Computed properties of MgAlLuO4 (I4mm)

This crystal was built from MgLaLuO4 (I4mm; itself made from MgLa2O4 by substitution) by replacing La by Al.

VASP relaxed the cell in PBEsol, with PBE PAW potentials (O, Mg, Al, Lu_3), a 520 eV cutoff, Gaussian smearing of 0.02 eV. That geometry also served for MS2 (GPAW). A copy was also relaxed with the machine-learned potential SevenNet-0.

Computing times, on virtual CPUs of a shared server
Method | k-points | One run
PBEsol (VASP) | 7×7×7 | not given
MS2 (GPAW) | 7×7×7 | 7.7 min on 4 CPUs
SevenNet-0 | n/a | under 1 s on 1 CPU
One run is the wall time to compute the 7-atom cell from scratch, at fixed geometry with those k-points, plus any analysis of its bands, orbitals and charges, which differs between methods.

A machine-learned potential finds that this structure, once disturbed, distorts and gains at least 623 meV per atom. PBEsol (VASP): With the Lu_3 pseudopotential, Lu's bonds to O and F come out up to about 1% shorter than in all-electron runs with the same functional, and volumes up to 4% smaller.

Property | Method and value
Band gap (eV) | PBEsol gives 1.55, MS2 gives 1.74
Formation energy (eV/atom) | PBEsol gives −2.564, SevenNet-0 gives −2.438
Volume per atom (Å³) | PBEsol gives 10.63, SevenNet-0 gives 11.10
Harmonic-mean electron mass (m_e) | PBEsol gives 0.270
Harmonic-mean hole mass (m_e) | PBEsol gives 1.14
Mean electronic permittivity | PBEsol gives 4.73

In PBEsol the gap is indirect; the valence edge is mainly O p; the conduction edge is mainly Al s, O s and Lu s.

At 0 K, PBEsol finds it unstable, with imaginary vibration at the zone centre (down to 311i cm⁻¹).

The crystal is tetragonal (I4mm). Its primitive cell in POSCAR format:
MgAlLuO4
1.0
0 -3.7176 0
-3.7176 0 0
1.8588 -1.8588 -5.3842
O Mg Al Lu
4 1 1 1
Direct
0.5033 0.9967 0.9935
0.0033 0.4967 0.9935
0.8014 0.1986 0.3972
0.1834 0.8166 0.6333
0.006 0.994 0.9879
0.6371 0.3629 0.7259
0.3656 0.6344 0.2687

Mg has 6 O at 1.86 to 2.20 Å.